Relaxed structures: In3Ga2P3As2

In In3Ga2P3As2, one P atom in 9 (site 3 of 3) was replaced by Si, S or Ge. All runs used one cell of 30 atoms, in which the atoms and the lattice relaxed.

In3Ga2P3As2 (Cm), relaxed in PBE (VASP):
{"group": "Cm", "cell": {"a": 13.758, "b": 4.146, "c": 10.177, "beta": 119.53}, "sites": [["As", "2a", 0.0049, 0, 0.2474], ["As", "2a", 0.0987, 0.5, 0.635], ["Ga", "2a", 0.0033, 0, 0.0005], ["Ga", "2a", 0.1011, 0.5, 0.3928], ["In", "2a", 0.2064, 0, 0.8042], ["In", "2a", 0.2953, 0.5, 0.2003], ["In", "2a", 0.3952, 0, 0.6041], ["P", "2a", 0.1913, 0, 0.0465], ["P", "2a", 0.291, 0.5, 0.4504], ["P", "2a", 0.4129, 0, 0.8688]]}

Si substituting for P (site 3 of 3) in In3Ga2P3As2 (Cm), 1 in 9, relaxed in PBE (VASP):
30
Lattice="6.8987 -6.2029 0.0017 6.8987 6.2029 0.0017 -5.015 0 8.8858" pbc="T T T"
Ga 6.856 -2.064 0.005
Ga 13.768 0 0.005
Ga 6.856 2.064 0.005
P 7.476 -4.128 1.167
P 7.421 0 1.191
P 7.476 4.128 1.167
In 3.09 -2.089 1.738
In 9.957 0 1.712
In 3.09 2.089 1.738
As 3.695 0 3.25
As 3.705 -4.152 3.272
As 3.705 4.152 3.272
In 6.362 -4.144 3.496
In 6.344 0 3.532
In 6.362 4.144 3.496
P 7.011 -2.082 4.872
P 0.134 0 4.877
P 7.011 2.082 4.872
Ga 2.437 -4.137 5.404
Ga 2.457 0 5.407
Ga 2.437 4.137 5.404
As 3.048 -2.077 6.691
As 9.969 0 6.693
As 3.048 2.077 6.691
In 5.706 -2.05 7.103
In -1.182 0 7.091
In 5.706 2.05 7.103
P -0.522 -2.064 8.467
Si 6.391 0 8.489
P -0.522 2.064 8.467

S substituting for P (site 3 of 3) in In3Ga2P3As2 (Cm), 1 in 9, relaxed in PBE (VASP):
30
Lattice="6.9035 -6.259 -0.0024 6.9035 6.259 -0.0024 -5.0239 0 8.8863" pbc="T T T"
Ga 6.866 -2.092 -0.002
Ga 0.038 0 0.012
Ga 6.866 2.092 -0.002
P 7.441 0 1.144
P 7.43 -4.169 1.167
P 7.43 4.169 1.167
In 3.055 -2.076 1.737
In 3.055 2.076 1.737
In 9.925 0 1.819
As 3.716 -4.152 3.236
As 3.702 0 3.233
As 3.716 4.152 3.236
In 6.37 -4.176 3.53
In 6.354 0 3.501
In 6.37 4.176 3.53
P 7.042 -2.073 4.871
P 0.122 0 4.891
P 7.042 2.073 4.871
Ga 2.468 -4.171 5.398
Ga 2.454 0 5.386
Ga 2.468 4.171 5.398
As 3.043 -2.076 6.682
As 9.963 0 6.669
As 3.043 2.076 6.682
In 5.692 -2.152 7.057
In -1.184 0 7.116
In 5.692 2.152 7.057
P -0.523 -2.089 8.483
S 6.383 0 8.466
P -0.523 2.089 8.483

Ge substituting for P (site 3 of 3) in In3Ga2P3As2 (Cm), 1 in 9, relaxed in PBE (VASP):
30
Lattice="6.9096 -6.2108 0.0018 6.9096 6.2108 0.0018 -5.0228 0 8.8963" pbc="T T T"
Ga 6.866 -2.067 0.005
Ga 0.011 0 0.005
Ga 6.866 2.067 0.005
P 7.496 -4.129 1.171
P 7.421 0 1.194
P 7.496 4.129 1.171
In 3.1 -2.095 1.744
In 9.949 0 1.747
In 3.1 2.095 1.744
As 3.715 -4.154 3.282
As 3.695 0 3.251
As 3.715 4.154 3.282
In 6.375 -4.153 3.498
In 6.343 0 3.537
In 6.375 4.153 3.498
P 7.023 -2.085 4.87
P 0.136 0 4.882
P 7.023 2.085 4.87
Ga 2.438 -4.14 5.412
Ga 2.46 0 5.411
Ga 2.438 4.14 5.412
As 3.045 -2.079 6.698
As 9.992 0 6.694
As 3.045 2.079 6.698
In 5.704 -2.076 7.092
In -1.178 0 7.098
In 5.704 2.076 7.092
P -0.522 -2.065 8.479
Ge 6.404 0 8.506
P -0.522 2.065 8.479
